Relaxed structures from a DFT study of Mg on Y's site in YOF (R-3m)

They can include metastable forms and reference structures, such as a clean host or a free molecule. Learned potentials proposed many of the starting structures, and made any amorphous part.

A periodic cell (22 F, 1 Mg, 22 O and 21 Y atoms, net moment 1 μB), relaxed in DD-RSH-CAM:
66
Lattice="7.5924 -6.5752 0 -7.5924 -2.1917 6.2998 -1.8981 -7.6711 -6.2998" pbc="T T T"
F -0.066 -8.739 -5.55
Y 3.796 -13.163 -4.649
Y 1.897 -9.855 -4.541
Y -1.91 -9.822 -4.502
O 0.015 -10.943 -3.974
O 1.887 -7.652 -4.002
O -1.985 -7.624 -3.951
O 1.951 -14.204 -3.937
O 3.794 -11.043 -3.947
O 5.686 -9.792 -2.354
O -0.022 -13.162 -2.289
O -1.88 -9.823 -2.259
O 1.925 -9.842 -2.291
O -3.454 -6.774 -2.199
O -0.038 -6.612 -2.244
Mg -1.671 -7.806 -1.783
Y 5.7 -7.642 -1.785
Y -3.796 -10.931 -1.738
Y -0.003 -10.934 -1.746
Y 3.851 -10.871 -1.723
Y -5.755 -7.77 -1.707
Y 1.884 -7.652 -1.745
Y -0.035 -4.401 -1.715
F 2.138 -12.194 -0.904
F -5.741 -12.031 -0.669
F -1.919 -12.04 -0.704
F -7.582 -8.79 -0.721
F 0.072 -8.811 -0.665
F 3.812 -8.777 -0.702
F 1.893 -5.468 -0.701
F -0.008 -2.184 -0.717
F -4.048 -8.908 -0.593
F -1.912 -5.181 -0.593
F -1.91 -7.645 0.484
F 0.081 -11.086 0.616
F -1.893 -14.243 0.661
F -3.798 -11.055 0.749
F 5.681 -7.658 0.666
F -5.785 -7.608 0.724
F 1.954 -7.629 0.715
F 3.782 -4.379 0.681
F -3.887 -4.343 0.737
F 0.063 -4.344 0.742
Y -1.897 -12.065 1.726
Y -3.801 -8.757 1.696
Y 3.777 -8.772 1.746
Y -0.015 -8.731 1.691
Y -1.905 -5.464 1.703
Y -7.641 -8.773 1.816
Y -5.71 -5.492 1.767
Y 1.902 -5.453 1.757
O -1.881 -9.835 2.221
O 1.836 -9.855 2.291
O -7.629 -6.59 2.348
O -3.784 -6.582 2.271
O -0.022 -6.563 2.267
O -1.899 -3.267 2.302
O -3.788 -8.756 3.987
O -0.028 -8.735 3.985
O -5.698 -5.49 3.983
O -1.916 -5.464 3.998
O -3.848 -2.233 3.954
Y -3.803 -6.565 4.535
Y -0.023 -6.556 4.534
Y -5.739 -3.3 4.541
F -1.908 -7.652 5.62

A periodic cell (22 F, 1 Mg, 22 O and 21 Y atoms, charge -1), relaxed in DD-RSH-CAM:
66
Lattice="7.5924 -6.5752 0 -7.5924 -2.1917 6.2998 -1.8981 -7.6711 -6.2998" pbc="T T T"
F 0.034 -8.802 -5.63
Y 3.807 -13.166 -4.557
Y -1.894 -9.85 -4.563
Y 1.909 -9.867 -4.55
O -1.895 -7.666 -4.16
O 3.798 -11 -3.991
O 0.001 -10.942 -3.98
O 1.888 -7.666 -4.002
O 0.013 -13.137 -2.282
O -5.71 -9.864 -2.324
O 1.917 -9.871 -2.318
O 5.684 -9.858 -2.313
O -1.896 -9.748 -2.314
O -3.697 -6.64 -2.297
O -0.089 -6.646 -2.305
Mg -1.895 -7.674 -2.126
Y -3.776 -10.906 -1.75
Y 3.827 -11.011 -1.735
Y -0.01 -10.9 -1.737
Y -5.634 -7.672 -1.729
Y 1.852 -7.686 -1.741
Y 5.678 -7.673 -1.745
Y -0.042 -4.442 -1.725
F 1.944 -12.053 -0.712
F -5.679 -12.047 -0.709
F -1.904 -11.99 -0.74
F -7.585 -8.779 -0.69
F 3.777 -8.791 -0.695
F 1.863 -5.499 -0.724
F -0.022 -2.188 -0.691
F -3.948 -8.866 -0.602
F 0.156 -8.861 -0.597
F -1.898 -5.311 -0.606
F -1.887 -14.18 0.652
F -3.787 -11.019 0.741
F -0.009 -11.036 0.719
F 5.643 -7.687 0.67
F -5.724 -7.624 0.716
F 1.943 -7.627 0.731
F -3.838 -4.372 0.746
F 0.05 -4.375 0.722
F 3.76 -4.376 0.683
F -1.901 -7.664 0.79
Y -7.597 -8.775 1.74
Y -3.784 -8.755 1.728
Y 3.784 -8.766 1.741
Y -0.026 -8.747 1.724
Y -1.9 -5.491 1.73
Y -1.9 -12.063 1.752
Y -5.715 -5.481 1.766
Y 1.909 -5.466 1.774
O -1.9 -9.872 2.3
O 1.869 -9.857 2.3
O -7.606 -6.606 2.334
O -3.814 -6.567 2.314
O 0.018 -6.56 2.307
O 3.821 -6.556 2.32
O -1.889 -3.275 2.3
O -3.801 -8.766 4.01
O -0.017 -8.753 4.013
O -5.712 -5.48 4.016
O -1.893 -5.477 4.003
Y -3.8 -6.568 4.555
Y 0.007 -6.558 4.555
Y -5.71 -3.284 4.552
F -1.907 -7.66 5.621

A periodic cell (22 F, 22 O and 22 Y atoms), relaxed in HSE06:
66
Lattice="7.5924 -6.5752 0 -7.5924 -2.1917 6.2998 -1.8981 -7.6711 -6.2998" pbc="T T T"
F 0.002 -8.775 -5.622
Y 3.81 -13.156 -4.563
Y -1.888 -9.868 -4.565
Y 1.904 -9.868 -4.568
O 0.011 -10.957 -4.007
O 3.804 -10.964 -4.014
O -1.883 -7.676 -4.003
O 1.899 -7.678 -4.016
O 0.007 -13.153 -2.31
O -5.684 -9.87 -2.305
O -1.888 -9.871 -2.305
O 1.911 -9.863 -2.301
O 5.701 -9.867 -2.31
O -3.781 -6.571 -2.307
O 0.012 -6.577 -2.301
Y -3.788 -10.962 -1.752
Y -5.681 -7.673 -1.751
Y 1.912 -7.674 -1.751
Y 0.013 -10.966 -1.749
Y 3.807 -10.959 -1.749
Y -1.888 -7.679 -1.74
Y 5.705 -7.678 -1.747
Y 0.009 -4.384 -1.75
F -5.678 -12.065 -0.693
F -1.886 -12.054 -0.693
F 1.911 -12.068 -0.711
F -7.573 -8.767 -0.704
F -3.792 -8.77 -0.7
F 0.006 -8.776 -0.694
F 3.812 -8.768 -0.688
F -1.884 -5.471 -0.69
F 1.915 -5.479 -0.701
F 0.004 -2.205 -0.704
F -1.886 -14.252 0.681
F -3.785 -10.962 0.687
F 0.022 -10.973 0.68
F -5.681 -7.668 0.691
F -1.894 -7.676 0.682
F 1.909 -7.671 0.68
F 5.711 -7.667 0.685
F -3.797 -4.394 0.685
F 0.023 -4.389 0.691
F 3.803 -4.389 0.688
Y -1.885 -12.062 1.735
Y -7.587 -8.772 1.733
Y -3.79 -8.771 1.736
Y 0.012 -8.773 1.738
Y 3.811 -8.771 1.733
Y -5.681 -5.486 1.733
Y -1.885 -5.484 1.734
Y 1.908 -5.479 1.734
O -1.884 -9.869 2.286
O 1.91 -9.863 2.285
O -7.582 -6.583 2.291
O -3.778 -6.579 2.296
O 0.009 -6.585 2.29
O 3.809 -6.58 2.29
O -1.888 -3.291 2.285
O -3.784 -8.776 3.992
O 0.012 -8.772 3.998
O -5.679 -5.481 3.99
O -1.882 -5.478 3.995
Y -3.782 -6.581 4.55
Y -5.684 -3.289 4.548
Y 0.013 -6.583 4.551
F -1.891 -7.669 5.595

A periodic cell (22 F, 22 O and 22 Y atoms), relaxed in DD-RSH-CAM:
66
Lattice="7.5924 -6.5752 0 -7.5924 -2.1917 6.2998 -1.8981 -7.6711 -6.2998" pbc="T T T"
F 0.004 -8.779 -5.627
Y 3.808 -13.156 -4.567
Y -1.889 -9.867 -4.567
Y 1.909 -9.87 -4.569
O 0.01 -10.962 -4.014
O 3.807 -10.969 -4.016
O -1.889 -7.675 -4.011
O 1.902 -7.677 -4.016
O 0.008 -13.155 -2.315
O -5.685 -9.869 -2.309
O -1.891 -9.869 -2.308
O 1.911 -9.868 -2.306
O 5.701 -9.867 -2.313
O -3.785 -6.583 -2.309
O 0.01 -6.582 -2.308
Y -3.787 -10.966 -1.757
Y 0.009 -10.965 -1.758
Y 3.808 -10.966 -1.755
Y -5.686 -7.675 -1.754
Y 1.908 -7.678 -1.755
Y 5.705 -7.677 -1.756
Y 0.007 -4.389 -1.754
Y -1.886 -7.68 -1.748
F -5.677 -12.063 -0.699
F -1.886 -12.055 -0.701
F 1.908 -12.068 -0.709
F -7.578 -8.771 -0.705
F -3.793 -8.772 -0.705
F 0.006 -8.777 -0.701
F 3.811 -8.774 -0.696
F -1.885 -5.478 -0.694
F 1.913 -5.483 -0.704
F 0.002 -2.206 -0.709
F -1.886 -14.253 0.676
F -3.785 -10.963 0.682
F 0.017 -10.97 0.678
F -5.681 -7.67 0.687
F -1.895 -7.679 0.676
F 1.907 -7.674 0.676
F 5.703 -7.674 0.677
F -3.794 -4.396 0.682
F 0.019 -4.39 0.688
F 3.801 -4.386 0.683
Y -1.89 -12.059 1.731
Y -7.587 -8.773 1.733
Y -3.788 -8.776 1.732
Y 0.012 -8.777 1.732
Y 3.806 -8.773 1.731
Y -5.683 -5.486 1.73
Y -1.889 -5.487 1.731
Y 1.909 -5.485 1.728
O -1.885 -9.868 2.284
O 1.907 -9.866 2.286
O -7.584 -6.582 2.288
O -3.782 -6.585 2.29
O 0.007 -6.587 2.283
O 3.809 -6.582 2.287
O -1.892 -3.295 2.282
O -3.787 -8.778 3.988
O 0.015 -8.772 3.994
O -5.683 -5.484 3.987
O -1.886 -5.482 3.988
Y -3.786 -6.58 4.544
Y 0.011 -6.578 4.542
Y -5.682 -3.294 4.543
F -1.892 -7.672 5.594

A periodic cell (22 F, 1 Mg, 22 O and 21 Y atoms, charge +3), relaxed in HSE06:
66
Lattice="7.5924 -6.5752 0 -7.5924 -2.1917 6.2998 -1.8981 -7.6711 -6.2998" pbc="T T T"
F -0.284 -8.623 -5.35
Y 3.604 -13.017 -4.772
Y -1.887 -10.051 -4.528
Y 1.857 -9.78 -4.52
O 0.08 -10.993 -3.97
O 3.717 -10.95 -4.032
O 1.956 -14.212 -3.921
O 1.841 -7.57 -3.941
O -1.671 -7.126 -3.274
O -2.906 -6.776 -2.676
O 5.683 -9.775 -2.415
O -0.596 -6.767 -2.406
O -0.049 -13.198 -2.255
O -1.885 -9.909 -2.306
O 1.955 -9.83 -2.234
Y 0.035 -10.979 -1.752
Y -3.819 -10.989 -1.742
Y 3.898 -10.842 -1.738
Y -5.807 -7.821 -1.728
Y 2.023 -7.734 -1.69
Y -0.096 -4.289 -1.734
Mg -1.888 -8.164 -1.307
F 2.345 -12.33 -1.206
F 1.574 -5.65 -1.011
F -3.799 -8.693 -0.77
F -1.948 -12.088 -0.66
F -7.567 -8.823 -0.683
F -0.015 -8.77 -0.665
F -0.064 -2.217 -0.698
F -5.846 -12.022 -0.556
F 3.966 -8.683 -0.622
F -1.911 -5.162 -0.577
F 0.162 -11.112 0.556
F -5.718 -7.591 0.634
F -1.928 -7.631 0.602
F 3.622 -4.523 0.561
F -3.98 -4.342 0.649
F -1.925 -14.39 0.714
F -3.853 -10.898 0.693
F 1.969 -7.624 0.695
F 0.123 -4.379 0.725
F -1.49 -0.864 1.012
Y -7.477 -8.633 1.582
Y -1.911 -12.038 1.677
Y -3.78 -8.747 1.725
Y 0.025 -8.726 1.723
Y -1.947 -5.501 1.712
Y 3.787 -8.802 1.777
Y 1.871 -5.509 1.811
Y -5.695 -5.441 1.792
O -1.849 -9.84 2.194
O 1.869 -9.831 2.321
O -7.608 -6.594 2.327
O -3.827 -6.579 2.274
O -0.05 -6.566 2.291
O -1.93 -3.331 2.261
O -3.77 -8.786 3.972
O 0 -8.733 3.997
O -5.736 -5.465 4.004
O -1.98 -5.476 4.023
O -3.818 -2.273 4.003
Y -1.852 -9.814 4.464
Y -3.859 -6.574 4.51
Y -0.078 -6.562 4.537
Y -5.743 -3.31 4.555
F -1.96 -7.683 5.579

A periodic cell (22 F, 1 Mg, 22 O and 21 Y atoms, charge +3), relaxed in DD-RSH-CAM:
66
Lattice="7.5924 -6.5752 0 -7.5924 -2.1917 6.2998 -1.8981 -7.6711 -6.2998" pbc="T T T"
F -0.283 -8.627 -5.343
Y 3.624 -13.027 -4.752
Y -1.892 -10.065 -4.531
Y 1.86 -9.787 -4.52
O 0.075 -10.995 -3.97
O 3.712 -10.961 -4.005
O 1.852 -7.574 -3.968
O 1.959 -14.21 -3.91
O -1.496 -7.229 -3.183
O -2.745 -6.818 -2.703
O 5.676 -9.756 -2.408
O -0.452 -6.686 -2.408
O -0.064 -13.198 -2.263
O -1.906 -9.957 -2.293
O 1.937 -9.804 -2.231
Y 0.02 -10.98 -1.755
Y -3.837 -11.008 -1.744
Y 3.884 -10.787 -1.709
Y -5.833 -7.821 -1.723
Y 1.975 -7.702 -1.711
Y -0.102 -4.275 -1.739
F 2.373 -12.337 -1.268
Mg -1.924 -8.216 -1.309
F 1.598 -5.611 -1.012
F -3.81 -8.693 -0.788
F -7.576 -8.814 -0.682
F -0.063 -8.76 -0.687
F -0.066 -2.217 -0.705
F -1.963 -12.135 -0.632
F -5.846 -12.025 -0.556
F 3.946 -8.673 -0.625
F -1.923 -5.116 -0.572
F 0.167 -11.088 0.54
F -5.736 -7.586 0.621
F -1.952 -7.646 0.576
F 3.653 -4.532 0.575
F -3.85 -10.907 0.693
F 1.955 -7.619 0.684
F 0.119 -4.372 0.733
F -3.996 -4.333 0.651
F -1.925 -14.441 0.77
F -1.485 -0.871 1.046
Y -7.472 -8.625 1.582
Y -1.922 -12.036 1.686
Y -3.788 -8.744 1.72
Y 0.017 -8.727 1.712
Y -1.953 -5.503 1.698
Y 3.777 -8.799 1.779
Y 1.874 -5.51 1.807
Y -5.705 -5.431 1.797
O -1.861 -9.833 2.192
O 1.861 -9.823 2.318
O -7.609 -6.567 2.311
O -3.836 -6.576 2.272
O -0.058 -6.57 2.279
O -1.943 -3.34 2.257
O -3.781 -8.779 3.968
O -0.012 -8.732 3.987
O -5.738 -5.45 4
O -1.986 -5.489 4.017
O -3.834 -2.272 4.004
Y -1.865 -9.803 4.456
Y -3.867 -6.576 4.513
Y -0.088 -6.567 4.525
Y -5.755 -3.303 4.551
F -1.953 -7.687 5.598
